Relaxed structures: In5GaNAs5

A uniaxial stress strained In5GaNAs5 along [001]. Positive strain is tensile. Indices refer to the conventional cell of the ordered crystal (Cm). The atoms and the rest of the lattice relaxed, so that the only stress is the imposed one.

In5GaNAs5 (Cm), relaxed in SCAN (VASP):
{"group": "Cm", "cell": {"a": 15.326, "b": 4.138, "c": 9.742, "beta": 105.58}, "sites": [["As", "2a", 0.0956, 0.5, 0.0693], ["As", "2a", 0.1336, 0.5, 0.6699], ["As", "2a", 0.2704, 0, 0.4173], ["As", "2a", 0.3261, 0, 0.9906], ["As", "2a", 0.4849, 0.5, 0.3686], ["Ga", "2a", 0.035, 0, 0.6308], ["In", "2a", 0.11, 0, 0.2372], ["In", "2a", 0.221, 0.5, 0.9374], ["In", "2a", 0.2946, 0.5, 0.5851], ["In", "2a", 0.3898, 0, 0.2683], ["In", "2a", 0.4512, 0, 0.8473], ["N", "2a", 0.4367, 0.5, 0.7293]]}

In5GaNAs5 (Cm), relaxed in LDA (SIESTA):
{"group": "Cm", "cell": {"a": 15.218, "b": 4.112, "c": 9.697, "beta": 105.5}, "sites": [["As", "2a", 0.0953, 0.5, 0.0703], ["As", "2a", 0.1338, 0.5, 0.6681], ["As", "2a", 0.2709, 0, 0.4179], ["As", "2a", 0.3258, 0, 0.9891], ["As", "2a", 0.4842, 0.5, 0.3691], ["Ga", "2a", 0.035, 0, 0.6311], ["In", "2a", 0.1102, 0, 0.2384], ["In", "2a", 0.2203, 0.5, 0.9363], ["In", "2a", 0.2959, 0.5, 0.5861], ["In", "2a", 0.389, 0, 0.266], ["In", "2a", 0.4513, 0, 0.8474], ["N", "2a", 0.4373, 0.5, 0.7311]]}

In5GaNAs5 (Cm), -1.5% uniaxial strain along [001], relaxed in PBEsol (VASP):
{"group": "Cm", "cell": {"a": 15.365, "b": 4.15, "c": 9.592, "beta": 105.22}, "sites": [["As", "2a", 0.0964, 0.5, 0.0724], ["As", "2a", 0.132, 0.5, 0.6631], ["As", "2a", 0.2712, 0, 0.4199], ["As", "2a", 0.324, 0, 0.9854], ["As", "2a", 0.4825, 0.5, 0.3676], ["Ga", "2a", 0.0348, 0, 0.6317], ["In", "2a", 0.1109, 0, 0.2414], ["In", "2a", 0.2196, 0.5, 0.9338], ["In", "2a", 0.298, 0.5, 0.5885], ["In", "2a", 0.3886, 0, 0.2648], ["In", "2a", 0.4527, 0, 0.849], ["N", "2a", 0.4382, 0.5, 0.7333]]}

In5GaNAs5 (Cm), -1.5% uniaxial strain along [001], relaxed in LDA (SIESTA):
{"group": "Cm", "cell": {"a": 15.294, "b": 4.128, "c": 9.553, "beta": 105.26}, "sites": [["As", "2a", 0.0964, 0.5, 0.0719], ["As", "2a", 0.1325, 0.5, 0.6633], ["As", "2a", 0.2711, 0, 0.4198], ["As", "2a", 0.3241, 0, 0.9858], ["As", "2a", 0.4827, 0.5, 0.3672], ["Ga", "2a", 0.035, 0, 0.6315], ["In", "2a", 0.1109, 0, 0.2407], ["In", "2a", 0.2198, 0.5, 0.9338], ["In", "2a", 0.2975, 0.5, 0.5888], ["In", "2a", 0.3885, 0, 0.2652], ["In", "2a", 0.4523, 0, 0.8493], ["N", "2a", 0.4381, 0.5, 0.7336]]}

In5GaNAs5 (Cm), -0.75% uniaxial strain along [001], relaxed in PBEsol (VASP):
{"group": "Cm", "cell": {"a": 15.325, "b": 4.142, "c": 9.665, "beta": 105.34}, "sites": [["As", "2a", 0.0958, 0.5, 0.0716], ["As", "2a", 0.1327, 0.5, 0.6657], ["As", "2a", 0.2711, 0, 0.4189], ["As", "2a", 0.3248, 0, 0.9871], ["As", "2a", 0.4833, 0.5, 0.3686], ["Ga", "2a", 0.0348, 0, 0.6315], ["In", "2a", 0.1106, 0, 0.2402], ["In", "2a", 0.2198, 0.5, 0.9351], ["In", "2a", 0.2971, 0.5, 0.5871], ["In", "2a", 0.389, 0, 0.2652], ["In", "2a", 0.4522, 0, 0.8481], ["N", "2a", 0.4378, 0.5, 0.732]]}

In5GaNAs5 (Cm), -0.75% uniaxial strain along [001], relaxed in LDA (SIESTA):
{"group": "Cm", "cell": {"a": 15.255, "b": 4.12, "c": 9.626, "beta": 105.38}, "sites": [["As", "2a", 0.0958, 0.5, 0.0711], ["As", "2a", 0.1332, 0.5, 0.6658], ["As", "2a", 0.271, 0, 0.4188], ["As", "2a", 0.325, 0, 0.9875], ["As", "2a", 0.4834, 0.5, 0.3682], ["Ga", "2a", 0.035, 0, 0.6313], ["In", "2a", 0.1106, 0, 0.2395], ["In", "2a", 0.2201, 0.5, 0.9352], ["In", "2a", 0.2967, 0.5, 0.5874], ["In", "2a", 0.3887, 0, 0.2656], ["In", "2a", 0.4518, 0, 0.8483], ["N", "2a", 0.4377, 0.5, 0.7323]]}

In5GaNAs5 (Cm), +0.75% uniaxial strain along [001], relaxed in PBEsol (VASP):
{"group": "Cm", "cell": {"a": 15.246, "b": 4.127, "c": 9.811, "beta": 105.61}, "sites": [["As", "2a", 0.095, 0.5, 0.0703], ["As", "2a", 0.1338, 0.5, 0.6701], ["As", "2a", 0.2709, 0, 0.4174], ["As", "2a", 0.3265, 0, 0.9899], ["As", "2a", 0.4847, 0.5, 0.3702], ["Ga", "2a", 0.0348, 0, 0.631], ["In", "2a", 0.1099, 0, 0.2381], ["In", "2a", 0.2203, 0.5, 0.9373], ["In", "2a", 0.2955, 0.5, 0.5848], ["In", "2a", 0.3893, 0, 0.2658], ["In", "2a", 0.4514, 0, 0.8463], ["N", "2a", 0.4371, 0.5, 0.7298]]}

In5GaNAs5 (Cm), +0.75% uniaxial strain along [001], relaxed in LDA (SIESTA):
{"group": "Cm", "cell": {"a": 15.18, "b": 4.105, "c": 9.771, "beta": 105.64}, "sites": [["As", "2a", 0.0949, 0.5, 0.0696], ["As", "2a", 0.1344, 0.5, 0.6702], ["As", "2a", 0.2707, 0, 0.4171], ["As", "2a", 0.3266, 0, 0.9905], ["As", "2a", 0.4849, 0.5, 0.3699], ["Ga", "2a", 0.035, 0, 0.6309], ["In", "2a", 0.1098, 0, 0.2374], ["In", "2a", 0.2205, 0.5, 0.9373], ["In", "2a", 0.2952, 0.5, 0.585], ["In", "2a", 0.3891, 0, 0.2663], ["In", "2a", 0.4509, 0, 0.8466], ["N", "2a", 0.4369, 0.5, 0.7301]]}

In5GaNAs5 (Cm), +1.5% uniaxial strain along [001], relaxed in PBEsol (VASP):
{"group": "Cm", "cell": {"a": 15.21, "b": 4.12, "c": 9.884, "beta": 105.74}, "sites": [["As", "2a", 0.0945, 0.5, 0.0696], ["As", "2a", 0.1343, 0.5, 0.672], ["As", "2a", 0.2709, 0, 0.4166], ["As", "2a", 0.3272, 0, 0.9914], ["As", "2a", 0.4854, 0.5, 0.371], ["Ga", "2a", 0.0348, 0, 0.6309], ["In", "2a", 0.1096, 0, 0.2372], ["In", "2a", 0.2204, 0.5, 0.9382], ["In", "2a", 0.2948, 0.5, 0.5837], ["In", "2a", 0.3896, 0, 0.2661], ["In", "2a", 0.4508, 0, 0.8456], ["N", "2a", 0.4367, 0.5, 0.7288]]}

In5GaNAs5 (Cm), +1.5% uniaxial strain along [001], relaxed in LDA (SIESTA):
{"group": "Cm", "cell": {"a": 15.143, "b": 4.098, "c": 9.844, "beta": 105.78}, "sites": [["As", "2a", 0.0946, 0.5, 0.069], ["As", "2a", 0.1349, 0.5, 0.6721], ["As", "2a", 0.2706, 0, 0.4165], ["As", "2a", 0.3274, 0, 0.9919], ["As", "2a", 0.4855, 0.5, 0.3707], ["Ga", "2a", 0.035, 0, 0.6307], ["In", "2a", 0.1094, 0, 0.2364], ["In", "2a", 0.2207, 0.5, 0.9382], ["In", "2a", 0.2945, 0.5, 0.5839], ["In", "2a", 0.3892, 0, 0.2667], ["In", "2a", 0.4505, 0, 0.8459], ["N", "2a", 0.4366, 0.5, 0.7291]]}

In5GaNAs5 (Cm), +1.5% uniaxial strain along [001], other dimensions held, relaxed in PBEsol (VASP):
{"group": "Cm", "cell": {"a": 15.302, "b": 4.135, "c": 9.884, "beta": 105.69}, "sites": [["As", "2a", 0.0947, 0.5, 0.0695], ["As", "2a", 0.1342, 0.5, 0.6716], ["As", "2a", 0.2707, 0, 0.4163], ["As", "2a", 0.3268, 0, 0.9914], ["As", "2a", 0.4854, 0.5, 0.3707], ["Ga", "2a", 0.0347, 0, 0.6313], ["In", "2a", 0.1096, 0, 0.2372], ["In", "2a", 0.2204, 0.5, 0.9378], ["In", "2a", 0.2953, 0.5, 0.5836], ["In", "2a", 0.3897, 0, 0.2667], ["In", "2a", 0.4507, 0, 0.8462], ["N", "2a", 0.4367, 0.5, 0.7288]]}

In5GaNAs5 (Cm), +1.5% uniaxial strain along [001], other dimensions held, relaxed in LDA (SIESTA):
{"group": "Cm", "cell": {"a": 15.234, "b": 4.112, "c": 9.844, "beta": 105.73}, "sites": [["As", "2a", 0.0948, 0.5, 0.0689], ["As", "2a", 0.1347, 0.5, 0.6716], ["As", "2a", 0.2705, 0, 0.4163], ["As", "2a", 0.327, 0, 0.9918], ["As", "2a", 0.4855, 0.5, 0.3703], ["Ga", "2a", 0.035, 0, 0.631], ["In", "2a", 0.1095, 0, 0.2366], ["In", "2a", 0.2206, 0.5, 0.9378], ["In", "2a", 0.295, 0.5, 0.5839], ["In", "2a", 0.3894, 0, 0.2671], ["In", "2a", 0.4504, 0, 0.8465], ["N", "2a", 0.4366, 0.5, 0.7292]]}
